Relaxed structures: ZrAl3

In ZrAl3, a fraction x of the Zr atoms was replaced by Hf. Every composition used one cell of 16 atoms with 4 of these sites, and the atoms and the lattice relaxed.

ZrAl3 (Fmmm), relaxed in r2SCAN (VASP):
{"group": "Fmmm", "cell": {"a": 5.656, "b": 5.657, "c": 17.203}, "sites": [["Al", "8e", 0.25, 0.25, 0], ["Al", "8f", 0.25, 0.25, 0.25], ["Al", "8i", 0, 0, 0.3742], ["Zr", "8i", 0, 0, 0.1185]]}

ZrAl3 (started in Fmmm), relaxed in PBEsol (GPAW) (doubtful: it relaxed to a cell whose proportions differ from the given one's by over 8%):
{"group": "I4/mmm", "cell": {"a": 3.988, "c": 17.175}, "sites": [["Al", "4c", 0, 0.5, 0], ["Al", "4d", 0, 0.5, 0.25], ["Al", "4e", 0, 0, 0.3745], ["Zr", "4e", 0, 0, 0.1186]]}

ZrAl3 (started in Fmmm), relaxed in PBE (SIESTA):
{"group": "I4/mmm", "cell": {"a": 4.018, "c": 17.307}, "sites": [["Al", "4c", 0, 0.5, 0], ["Al", "4d", 0, 0.5, 0.25], ["Al", "4e", 0, 0, 0.3744], ["Zr", "4e", 0, 0, 0.1185]]}

HfZr3Al12 (Amm2), relaxed in PBEsol (GPAW) (doubtful: it relaxed to a cell whose proportions differ from the given one's by over 8%):
{"group": "Amm2", "cell": {"a": 5.635, "b": 5.634, "c": 17.148}, "sites": [["Al", "2a", 0, 0, 0.3745], ["Al", "2a", 0, 0, 0.6254], ["Al", "2b", 0.5, 0, 0.1253], ["Al", "2b", 0.5, 0, 0.8747], ["Al", "8f", 0.2504, 0.2497, 0.7497], ["Al", "8f", 0.2505, 0.2494, 0.5003], ["Hf", "2b", 0.5, 0, 0.619], ["Zr", "2a", 0, 0, 0.1186], ["Zr", "2a", 0, 0, 0.8815], ["Zr", "2b", 0.5, 0, 0.3811]]}

HfZr3Al12 (Amm2), relaxed in PBE (SIESTA):
{"group": "Amm2", "cell": {"a": 5.676, "b": 5.676, "c": 17.274}, "sites": [["Al", "2a", 0, 0, 0.3744], ["Al", "2a", 0, 0, 0.6254], ["Al", "2b", 0.5, 0, 0.1254], ["Al", "2b", 0.5, 0, 0.8747], ["Al", "8f", 0.2505, 0.2495, 0.7496], ["Al", "8f", 0.2507, 0.2493, 0.5003], ["Hf", "2b", 0.5, 0, 0.619], ["Zr", "2a", 0, 0, 0.1186], ["Zr", "2a", 0, 0, 0.8816], ["Zr", "2b", 0.5, 0, 0.3811]]}

HfZrAl6 (Cmcm), relaxed in PBEsol (GPAW) (doubtful: it relaxed to a cell whose proportions differ from the given one's by over 8%):
{"group": "Cmcm", "cell": {"a": 5.629, "b": 17.123, "c": 5.629}, "sites": [["Al", "4c", 0, 0.1247, 0.25], ["Al", "4c", 0, 0.3752, 0.25], ["Al", "8d", 0.25, 0.25, 0], ["Al", "8e", 0.2493, 0.5, 0], ["Hf", "4c", 0, 0.3689, 0.75], ["Zr", "4c", 0, 0.131, 0.75]]}

HfZrAl6 (Cmcm), relaxed in PBE (SIESTA):
{"group": "Cmcm", "cell": {"a": 5.669, "b": 17.244, "c": 5.67}, "sites": [["Al", "4c", 0, 0.1246, 0.25], ["Al", "4c", 0, 0.3752, 0.25], ["Al", "8d", 0.25, 0.25, 0], ["Al", "8e", 0.2491, 0.5, 0], ["Hf", "4c", 0, 0.3689, 0.75], ["Zr", "4c", 0, 0.1311, 0.75]]}

Hf3ZrAl12 (Amm2), relaxed in PBEsol (GPAW) (doubtful: it relaxed to a cell whose proportions differ from the given one's by over 8%):
{"group": "Amm2", "cell": {"a": 5.625, "b": 5.624, "c": 17.095}, "sites": [["Al", "2a", 0, 0, 0.125], ["Al", "2a", 0, 0, 0.8749], ["Al", "2b", 0.5, 0, 0.3749], ["Al", "2b", 0.5, 0, 0.6252], ["Al", "8f", 0.2495, 0.2494, 0.5003], ["Al", "8f", 0.2496, 0.2497, 0.2497], ["Hf", "2a", 0, 0, 0.3807], ["Hf", "2a", 0, 0, 0.6194], ["Hf", "2b", 0.5, 0, 0.119], ["Zr", "2b", 0.5, 0, 0.8812]]}

Hf3ZrAl12 (Amm2), relaxed in PBE (SIESTA):
{"group": "Amm2", "cell": {"a": 5.664, "b": 5.664, "c": 17.209}, "sites": [["Al", "2a", 0, 0, 0.3747], ["Al", "2a", 0, 0, 0.6253], ["Al", "2b", 0.5, 0, 0.125], ["Al", "2b", 0.5, 0, 0.8748], ["Al", "8f", 0.2505, 0.2495, 0.2496], ["Al", "8f", 0.2507, 0.2493, 0.5003], ["Hf", "2a", 0, 0, 0.1189], ["Hf", "2b", 0.5, 0, 0.3807], ["Hf", "2b", 0.5, 0, 0.6194], ["Zr", "2a", 0, 0, 0.8812]]}

HfAl3 (Fmmm), relaxed in r2SCAN (VASP) (doubtful):
{"group": "Fmmm", "cell": {"a": 5.62, "b": 5.621, "c": 17.044}, "sites": [["Al", "8e", 0.25, 0.25, 0], ["Al", "8f", 0.25, 0.25, 0.25], ["Al", "8i", 0, 0, 0.3747], ["Hf", "8i", 0, 0, 0.1192]]}

HfAl3 (started in Fmmm), relaxed in PBEsol (GPAW) (doubtful: it relaxed to a cell whose proportions differ from the given one's by over 8%):
{"group": "I4/mmm", "cell": {"a": 3.974, "c": 17.067}, "sites": [["Al", "4c", 0, 0.5, 0], ["Al", "4d", 0, 0.5, 0.25], ["Al", "4e", 0, 0, 0.375], ["Hf", "4e", 0, 0, 0.1193]]}

HfAl3 (started in Fmmm), relaxed in PBE (SIESTA):
{"group": "I4/mmm", "cell": {"a": 4.001, "c": 17.176}, "sites": [["Al", "4c", 0, 0.5, 0], ["Al", "4d", 0, 0.5, 0.25], ["Al", "4e", 0, 0, 0.3749], ["Hf", "4e", 0, 0, 0.1193]]}
